Orthorhombic LaSmCr2O6 from first principles

The starting structure is Materials Project mp-1222850.

VASP relaxed the atoms and the lattice in PBE+U, with PBE PAW potentials (O, Cr_pv, La, Sm_3), a 520 eV cutoff, Gaussian smearing of 0.05 eV, U = 3.7 eV on Cr d and 3×4×4 k-points along the computed cell's own vectors. r2SCAN was run once at that geometry, with no U, from the same starting spins. Its potential for Cr has the 3p shell in the core. The spins are collinear and spin–orbit coupling is left out, so no moment has an orbital part. An atom's moment is the part within a sphere round it, so the atoms' moments needn't add up to the cell's. In a test, such moments on V to Ni lay typically 0.2 to 0.4 μB from measured ordered moments. In a test, a search of spin orders like the one below ended with antiparallel spins for three in four known antiferromagnets, and with parallel ones for seven in eight ferromagnets.

Computing times, on virtual CPUs of a shared server
Method | k-points | Work | Runs | Total CPU time
PBE+U (VASP) | 3×4×4 | 1 cell of 20 atoms, relaxed | 6 | 2 h
r2SCAN (VASP) | 3×4×4 | 1 cell of 20 atoms, fixed geometry | 1 | 54 min
A total includes any relaxation, mostly from another method's geometry, and further runs for band edges, spin states, other properties or references, whose cells and meshes can differ.

The 4f electrons of Sm are frozen in the core, as in Sm³⁺, so no computed moment includes theirs. By Hund's rules the free ion has 0.71 μB, from spin and orbit together, and a crystal's field can lower that. The PBE+U formation energy is against the pure elements, each relaxed by the same method but with no U on Cr. It includes the fitted corrections of Wang et al. (2021) that the Materials Project uses: −0.687 eV for each O and −1.999 eV for each Cr. In a test on known compounds, such values lay typically 0.05 eV per atom from measured enthalpies, and over 0.18 in one case of ten. It doesn't show whether the crystal is stable against other compounds.

The crystal is orthorhombic (Pmc21). Its 20-atom cell in POSCAR format:
LaSmCr2O6
1.0
7.8203 0 0
0 5.4835 0
0 0 5.6123
O Cr La Sm
12 4 2 2
Direct
0.8026 0.543 0.7924
0.1974 0.457 0.2924
0.29 0.954 0.2058
0.71 0.046 0.7058
0.71 0.954 0.2058
0.29 0.046 0.7058
0.1974 0.543 0.7924
0.8026 0.457 0.2924
0 0.1544 0.971
0 0.8456 0.471
0.5 0.329 0.019
0.5 0.671 0.519
0.7539 0.7515 0.5006
0.2461 0.2485 0.0006
0.2461 0.7515 0.5006
0.7539 0.2485 0.0006
0.5 0.2403 0.4573
0.5 0.7597 0.9573
0 0.2631 0.5553
0 0.7369 0.0553

Spin moments in μB, without the 4f electrons of Sm, in the same order of atoms:
PBE+U: 0.00 0.00 0.00 0.00 0.00 0.00 0.00 0.00 0.00 0.00 0.00 0.00 2.88 2.88 −2.88 −2.88 0.00 0.00 0.00 0.00
r2SCAN: 0.00 0.00 0.00 0.00 0.00 0.00 0.00 0.00 0.00 0.00 0.00 0.00 2.79 2.79 −2.79 −2.79 0.00 0.00 0.00 0.00

Property | Method and value
Net spin moment of the 20-atom cell, without the 4f electrons of Sm | PBE+U gives 0.00 μB, r2SCAN gives 0.00 μB
Formation energy | PBE+U gives −3.183 eV/atom
Volume | PBE+U gives 12.03 Å³ per atom

In PBE+U the state given has antiparallel spins that cancel, and a gap at the computed k-points. Its spins started with sizes of 4 μB on Cr. The crystal was first relaxed from a start with parallel spins, and two other patterns of signs were then tried at that geometry. The lower lay 25 meV per atom of Cr below the first state, so it was relaxed in its turn and is the one given. The first had parallel spins, with a net moment of 12.00 μB for this cell. An order that wasn't tried may lie lower. The relaxation kept the symmetry of the atoms and their starting spins. Any distortions of under 0.02 Å were then averaged out.